Relaxed structures: NbMoSi4

Hydrostatic pressure was applied to NbMoSi4. The atoms and the lattice relaxed at each pressure.

NbMoSi4 (C2/m), relaxed in r2SCAN:
{"group": "C2/m", "cell": {"a": 8.629, "b": 3.229, "c": 6.498, "beta": 112.0}, "sites": [["Mo", "2c", 0, 0, 0.5], ["Nb", "2a", 0, 0, 0], ["Si", "4i", 0.1659, 0.5, 0.8271], ["Si", "4i", 0.1662, 0.5, 0.3377]]}

NbMoSi4 (C2/m), relaxed in PBEsol:
{"group": "C2/m", "cell": {"a": 8.623, "b": 3.214, "c": 6.468, "beta": 111.92}, "sites": [["Mo", "2c", 0, 0, 0.5], ["Nb", "2a", 0, 0, 0], ["Si", "4i", 0.1661, 0.5, 0.8278], ["Si", "4i", 0.1662, 0.5, 0.3373]]}

NbMoSi4 (C2/m), relaxed in r2SCAN+D3(BJ):
{"group": "C2/m", "cell": {"a": 8.591, "b": 3.209, "c": 6.46, "beta": 111.97}, "sites": [["Mo", "2c", 0, 0, 0.5], ["Nb", "2a", 0, 0, 0], ["Si", "4i", 0.1663, 0.5, 0.8275], ["Si", "4i", 0.1665, 0.5, 0.3378]]}

NbMoSi4 (C2/m), relaxed in HSE06:
{"group": "C2/m", "cell": {"a": 8.614, "b": 3.212, "c": 6.484, "beta": 111.99}, "sites": [["Mo", "2c", 0, 0, 0.5], ["Nb", "2a", 0, 0, 0], ["Si", "4i", 0.1656, 0.5, 0.8268], ["Si", "4i", 0.1658, 0.5, 0.3379]]}

NbMoSi4 (C2/m), at 1.5 GPa, relaxed in r2SCAN:
{"group": "C2/m", "cell": {"a": 8.611, "b": 3.22, "c": 6.481, "beta": 111.98}, "sites": [["Mo", "2c", 0, 0, 0.5], ["Nb", "2a", 0, 0, 0], ["Si", "4i", 0.1661, 0.5, 0.8273], ["Si", "4i", 0.1664, 0.5, 0.3378]]}

NbMoSi4 (C2/m), at 1.5 GPa, relaxed in PBEsol:
{"group": "C2/m", "cell": {"a": 8.605, "b": 3.205, "c": 6.451, "beta": 111.91}, "sites": [["Mo", "2c", 0, 0, 0.5], ["Nb", "2a", 0, 0, 0], ["Si", "4i", 0.1663, 0.5, 0.8279], ["Si", "4i", 0.1663, 0.5, 0.3374]]}

NbMoSi4 (C2/m), at 1.5 GPa, relaxed in r2SCAN+D3(BJ):
{"group": "C2/m", "cell": {"a": 8.574, "b": 3.2, "c": 6.444, "beta": 111.95}, "sites": [["Mo", "2c", 0, 0, 0.5], ["Nb", "2a", 0, 0, 0], ["Si", "4i", 0.1664, 0.5, 0.8276], ["Si", "4i", 0.1667, 0.5, 0.3378]]}

NbMoSi4 (C2/m), at 1.5 GPa, relaxed in HSE06:
{"group": "C2/m", "cell": {"a": 8.597, "b": 3.203, "c": 6.468, "beta": 111.98}, "sites": [["Mo", "2c", 0, 0, 0.5], ["Nb", "2a", 0, 0, 0], ["Si", "4i", 0.1657, 0.5, 0.8269], ["Si", "4i", 0.1659, 0.5, 0.3379]]}

NbMoSi4 (C2/m), at 3 GPa, relaxed in r2SCAN:
{"group": "C2/m", "cell": {"a": 8.593, "b": 3.211, "c": 6.463, "beta": 111.97}, "sites": [["Mo", "2c", 0, 0, 0.5], ["Nb", "2a", 0, 0, 0], ["Si", "4i", 0.1663, 0.5, 0.8274], ["Si", "4i", 0.1665, 0.5, 0.3378]]}

NbMoSi4 (C2/m), at 3 GPa, relaxed in PBEsol:
{"group": "C2/m", "cell": {"a": 8.587, "b": 3.197, "c": 6.435, "beta": 111.9}, "sites": [["Mo", "2c", 0, 0, 0.5], ["Nb", "2a", 0, 0, 0], ["Si", "4i", 0.1664, 0.5, 0.8281], ["Si", "4i", 0.1665, 0.5, 0.3374]]}

NbMoSi4 (C2/m), at 3 GPa, relaxed in r2SCAN+D3(BJ):
{"group": "C2/m", "cell": {"a": 8.557, "b": 3.192, "c": 6.427, "beta": 111.94}, "sites": [["Mo", "2c", 0, 0, 0.5], ["Nb", "2a", 0, 0, 0], ["Si", "4i", 0.1666, 0.5, 0.8278], ["Si", "4i", 0.1668, 0.5, 0.3379]]}

NbMoSi4 (C2/m), at 3 GPa, relaxed in HSE06:
{"group": "C2/m", "cell": {"a": 8.58, "b": 3.195, "c": 6.452, "beta": 111.97}, "sites": [["Mo", "2c", 0, 0, 0.5], ["Nb", "2a", 0, 0, 0], ["Si", "4i", 0.1659, 0.5, 0.8271], ["Si", "4i", 0.1661, 0.5, 0.3379]]}

NbMoSi4 (C2/m), at 4.5 GPa, relaxed in r2SCAN:
{"group": "C2/m", "cell": {"a": 8.577, "b": 3.202, "c": 6.447, "beta": 111.96}, "sites": [["Mo", "2c", 0, 0, 0.5], ["Nb", "2a", 0, 0, 0], ["Si", "4i", 0.1664, 0.5, 0.8276], ["Si", "4i", 0.1667, 0.5, 0.3378]]}

NbMoSi4 (C2/m), at 4.5 GPa, relaxed in PBEsol:
{"group": "C2/m", "cell": {"a": 8.571, "b": 3.188, "c": 6.419, "beta": 111.89}, "sites": [["Mo", "2c", 0, 0, 0.5], ["Nb", "2a", 0, 0, 0], ["Si", "4i", 0.1666, 0.5, 0.8282], ["Si", "4i", 0.1666, 0.5, 0.3375]]}

NbMoSi4 (C2/m), at 4.5 GPa, relaxed in r2SCAN+D3(BJ):
{"group": "C2/m", "cell": {"a": 8.541, "b": 3.184, "c": 6.411, "beta": 111.93}, "sites": [["Mo", "2c", 0, 0, 0.5], ["Nb", "2a", 0, 0, 0], ["Si", "4i", 0.1667, 0.5, 0.8279], ["Si", "4i", 0.1669, 0.5, 0.3379]]}

NbMoSi4 (C2/m), at 4.5 GPa, relaxed in HSE06:
{"group": "C2/m", "cell": {"a": 8.563, "b": 3.187, "c": 6.437, "beta": 111.96}, "sites": [["Mo", "2c", 0, 0, 0.5], ["Nb", "2a", 0, 0, 0], ["Si", "4i", 0.166, 0.5, 0.8272], ["Si", "4i", 0.1662, 0.5, 0.338]]}

NbMoSi4 (C2/m), at 6 GPa, relaxed in r2SCAN:
{"group": "C2/m", "cell": {"a": 8.561, "b": 3.194, "c": 6.431, "beta": 111.95}, "sites": [["Mo", "2c", 0, 0, 0.5], ["Nb", "2a", 0, 0, 0], ["Si", "4i", 0.1666, 0.5, 0.8277], ["Si", "4i", 0.1668, 0.5, 0.3379]]}

NbMoSi4 (C2/m), at 6 GPa, relaxed in PBEsol:
{"group": "C2/m", "cell": {"a": 8.554, "b": 3.18, "c": 6.403, "beta": 111.87}, "sites": [["Mo", "2c", 0, 0, 0.5], ["Nb", "2a", 0, 0, 0], ["Si", "4i", 0.1667, 0.5, 0.8283], ["Si", "4i", 0.1667, 0.5, 0.3375]]}

NbMoSi4 (C2/m), at 6 GPa, relaxed in r2SCAN+D3(BJ):
{"group": "C2/m", "cell": {"a": 8.526, "b": 3.176, "c": 6.396, "beta": 111.92}, "sites": [["Mo", "2c", 0, 0, 0.5], ["Nb", "2a", 0, 0, 0], ["Si", "4i", 0.1669, 0.5, 0.828], ["Si", "4i", 0.167, 0.5, 0.3379]]}

NbMoSi4 (C2/m), at 6 GPa, relaxed in HSE06:
{"group": "C2/m", "cell": {"a": 8.547, "b": 3.179, "c": 6.422, "beta": 111.95}, "sites": [["Mo", "2c", 0, 0, 0.5], ["Nb", "2a", 0, 0, 0], ["Si", "4i", 0.1661, 0.5, 0.8273], ["Si", "4i", 0.1663, 0.5, 0.338]]}
